Crystal record: Gd3RbTl2S6 (C2/m)

Gd3RbTl2S6 was derived from GdTlS2 (R-3m) by replacing 33.3% of the Tl by Rb in an ordered pattern.

Method
We optimised the atoms and lattice with plane-wave PBEsol in our DFT code, keeping the symmetry. We then ran LDA+U (VASP; U = 6 eV on Gd f) on the result. For comparison we relaxed it with the hybrid HSE06 (our DFT code).

Computing times, on virtual CPUs of a shared AMD EPYC server
Method | k-points | One run
PBEsol (our DFT code) | 4×4×3 | 84 s on 1 CPU
LDA+U (VASP) | 4×4×3 | not given
r2SCAN (our DFT code) | 4×4×3 | 62 s on 2 CPUs
TASK (VASP) | 4×4×3 | not given
B1WC (VASP) | 2×2×2 | not given
HSE06 (our DFT code) | 3×3×2 | 93 s on 2 CPUs
One run is the wall time to compute the 12-atom cell from scratch, at fixed geometry with those k-points, plus any analysis of its bands, orbitals and charges, which differs between methods. Semilocal runs correct the energies, forces and stresses of HSE06 (our DFT code) for a coarse k-mesh, and a single run's time leaves them out.

Spin-orbit coupling is left out of the properties listed below, though the crystal holds Tl. The formation energy's elemental references include the S8 molecule. PBEsol: Without U the 4f levels lie too near the Fermi level. HSE06: An open 4f shell can settle in one of several states, which need not be the lowest. LDA+U: An open 4f shell can settle in one of several states. The HSE06 k-mesh is coarse, which can put its gap about 0.05 eV off. Bulk Gd3RbTl2S6 was computed with parallel spins. At its relaxed geometry under PBEsol, the lower of two antiparallel starts ends within 15 meV per magnetic atom, so the true order is left open.

Properties
Method | Band gap (eV) | Formation energy (eV/atom) | Spin moment per atom (μB) | Volume per atom (Å³)
PBEsol | 1.09 | −1.644 | 1.75 | 26.00
HSE06 | 2.42 | −1.757 | 1.75 | 27.35
LDA+U | 1.42 | n/a | 1.75 | n/a

In PBEsol the valence edge is mainly S p and Tl s; the conduction edge is mainly Gd f.

Stability
At 0 K, PBEsol finds no imaginary vibration at the zone centre.

Structure
data_Gd3RbTl2S6
_symmetry_space_group_name_H-M 'C2/m'
_symmetry_Int_Tables_number 12
_cell_length_a 6.971
_cell_length_b 12.072
_cell_length_c 7.772
_cell_angle_alpha 90
_cell_angle_beta 107.4
_cell_angle_gamma 90
loop_
_atom_site_label
_atom_site_fract_x
_atom_site_fract_y
_atom_site_fract_z
S1 0.2362 0 0.7001
S2 0.2682 0.1681 0.3003
Gd1 0 0.1668 0.5
Gd2 0 0.5 0.5
Rb1 0 0 0
Tl1 0 0.3334 0